Computed properties of Ga3Al2P2As3 (C2)

The starting structure is that of GaAs (F-43m), with 2/5 of the Ga replaced by Al and 2/5 of the As replaced by P in one ordered arrangement.

r2SCAN: meta-GGA DFT (our DFT code), gave the structure
PBEsol: plane-wave DFT (our DFT code), relaxed for itself
PET-OMat-S+D3(BJ): machine-learned potential, relaxed for itself

Computing times, on virtual CPUs of a shared AMD EPYC server
Method | k-points | One run
r2SCAN (our DFT code) | 5×5×4 | 96 s on 1 CPU
r2SCAN (VASP) | 5×5×4 | not given
PBEsol (our DFT code) | 5×5×4 | 51 s on 1 CPU
TASK (VASP) | 5×5×4 | not given
r2SCAN+SOC (our DFT code) | 5×5×4 | 1.7 min on 2 CPUs
HSE06 (VASP) | 2×2×2 | not given
PET-OMat-S+D3(BJ) | n/a | under 1 s on 1 CPU
One run is the wall time to compute the 10-atom cell from scratch, at fixed geometry with those k-points, plus any analysis of its bands, orbitals and charges, which differs between methods. Semilocal runs correct the energies, forces and stresses of HSE06 (VASP) for a coarse k-mesh, and a single run's time leaves them out.

The formation energy's elemental references include orthorhombic P. The hardness isn't simulated, but is estimated as 0.151 times the shear modulus, by Teter's empirical rule. In tests on known covalent crystals, that was typically within 20% of the measured hardness, and at times 50% off. It leaves out the hardening of real samples by alloying, dopants and other defects.

data_Ga3Al2P2As3
_symmetry_space_group_name_H-M 'C2'
_symmetry_Int_Tables_number 5
_cell_length_a 12.487
_cell_length_b 5.588
_cell_length_c 8.83
_cell_angle_alpha 90
_cell_angle_beta 134.96
_cell_angle_gamma 90
loop_
_atom_site_label
_atom_site_fract_x
_atom_site_fract_y
_atom_site_fract_z
Al1 0.1068 0.3004 0.8086
P1 0.1997 0.5499 0.0983
Ga1 0.2976 0.3071 0.3937
Ga2 0 0.7853 0
As1 0.0979 0.0498 0.2965
As2 0 0.5501 0.5

Al has 2 As at 2.45 and 2 P at 2.38 Å.

Property | Method and value
Formation energy (eV/atom) | r2SCAN gives −0.559, PBEsol gives −0.406, PET-OMat-S+D3(BJ) gives −0.391
Bulk modulus (GPa) | PBEsol gives 77, PET-OMat-S+D3(BJ) gives 75
Vickers hardness estimate (GPa) | PBEsol gives 6.7, PET-OMat-S+D3(BJ) gives 6.5
Shear modulus (GPa) | PBEsol gives 45, PET-OMat-S+D3(BJ) gives 43

At 0 K, PBEsol finds no imaginary vibration at the zone centre.